Relaxed structures: SnPtTe4

The outermost plane of Pt on both faces of a (110) film of SnPtTe4 was replaced by Ti, Zr or Hf. The film has 24 atoms in its cell. They relaxed, at the in-plane lattice that an earlier step gave it.

A (110) film of SnPtTe4, about 11 Å thick ({100} on the underlying cubic axes), relaxed in PBEsol:
24
Lattice="8.0078 0.0005 0 -0.0485 8.0077 0 0 0 21.8288" pbc="T T F"
Te 5.999 6.132 6.5
Te 1.756 1.825 6.84
Te 1.727 6.157 6.864
Pt 7.847 7.99 6.851
Te 5.943 1.76 6.953
Sn 7.814 3.902 7.082
Te 3.709 0.251 9.239
Te 0.081 0.256 9.46
Pt 1.825 6.287 9.55
Sn 5.814 6.347 9.456
Te 3.715 4.379 9.609
Te 7.922 4.37 9.862
Te 1.913 2.383 11.967
Te 1.899 6.183 12.22
Pt 3.818 4.305 12.279
Sn 3.903 0.287 12.373
Te 5.806 2.525 12.369
Te 5.779 6.153 12.589
Sn 1.446 2.272 14.746
Te 7.323 0.388 14.876
Pt 5.533 2.33 14.977
Te 3.689 4.206 14.965
Te 7.365 4.209 14.989
Te 3.687 0.471 15.329

A (110) film of SnPtTe4, about 11 Å thick ({100} on the underlying cubic axes), with Ti for the outermost Pt, relaxed in PBEsol:
24
Lattice="8.0078 0.0005 0 -0.0485 8.0077 0 0 0 21.8188" pbc="T T F"
Te 6.006 6.631 6.447
Te 1.851 1.932 6.473
Te 5.861 1.401 6.794
Sn 7.856 3.894 6.772
Te 1.832 6.082 6.837
Ti 0.207 0.105 7.335
Te 3.617 0.248 9.429
Sn 5.738 6.291 9.439
Te 3.55 4.31 9.607
Te 7.905 4.288 9.639
Pt 1.744 6.266 9.556
Te 7.98 0.248 9.94
Te 5.799 2.416 11.879
Te 1.831 2.366 12.18
Te 1.831 6.019 12.211
Pt 3.798 4.224 12.263
Sn 3.847 0.211 12.38
Te 5.777 6.061 12.389
Ti 5.654 2.65 14.484
Te 6.964 0.304 15.024
Sn 1.437 2.314 15.046
Te 3.614 4.311 14.982
Te 7.472 4.305 15.346
Te 4.186 0.481 15.372

A (110) film of SnPtTe4, about 11 Å thick ({100} on the underlying cubic axes), with Zr for the outermost Pt, relaxed in PBEsol:
24
Lattice="8.0078 0.0005 0 -0.0485 8.0077 0 0 0 21.8188" pbc="T T F"
Te 2.128 2.184 6.209
Sn 7.943 3.935 6.458
Te 6.339 7.029 6.453
Te 1.968 6.064 6.898
Te 5.99 1.584 7.352
Zr 0.655 0.381 7.695
Sn 5.618 6.094 9.295
Te 7.747 4.037 9.395
Te 3.288 0.111 9.457
Te 3.333 4.121 9.575
Pt 1.527 6.071 9.594
Te 7.69 7.967 10.297
Te 5.512 2.173 11.522
Pt 3.604 4.006 12.225
Te 1.643 5.801 12.243
Te 1.581 2.206 12.424
Te 5.642 5.731 12.362
Sn 3.651 0.09 12.524
Zr 5.928 3.1 14.124
Te 7.147 0.434 14.467
Te 3.595 4.447 14.921
Te 4.582 0.816 15.365
Sn 1.478 2.401 15.36
Te 7.722 4.584 15.61

A (110) film of SnPtTe4, about 11 Å thick ({100} on the underlying cubic axes), with Hf for the outermost Pt, relaxed in PBEsol:
24
Lattice="8.0078 0.0005 0 -0.0485 8.0077 0 0 0 21.8188" pbc="T T F"
Te 2.056 2.178 6.296
Te 6.257 6.994 6.439
Sn 7.909 3.982 6.493
Te 1.963 6.087 6.873
Te 5.949 1.582 7.306
Hf 0.558 0.322 7.641
Sn 5.618 6.128 9.336
Te 7.752 4.092 9.418
Te 3.338 0.128 9.457
Te 3.353 4.142 9.582
Pt 1.56 6.101 9.587
Te 7.781 0.013 10.265
Te 5.565 2.216 11.554
Pt 3.634 4.039 12.232
Te 1.665 5.82 12.237
Te 1.636 2.211 12.401
Te 5.658 5.782 12.362
Sn 3.685 0.09 12.483
Hf 5.869 3.002 14.178
Te 7.145 0.394 14.513
Te 3.618 4.442 14.946
Sn 1.525 2.367 15.325
Te 4.547 0.734 15.38
Te 7.716 4.512 15.523
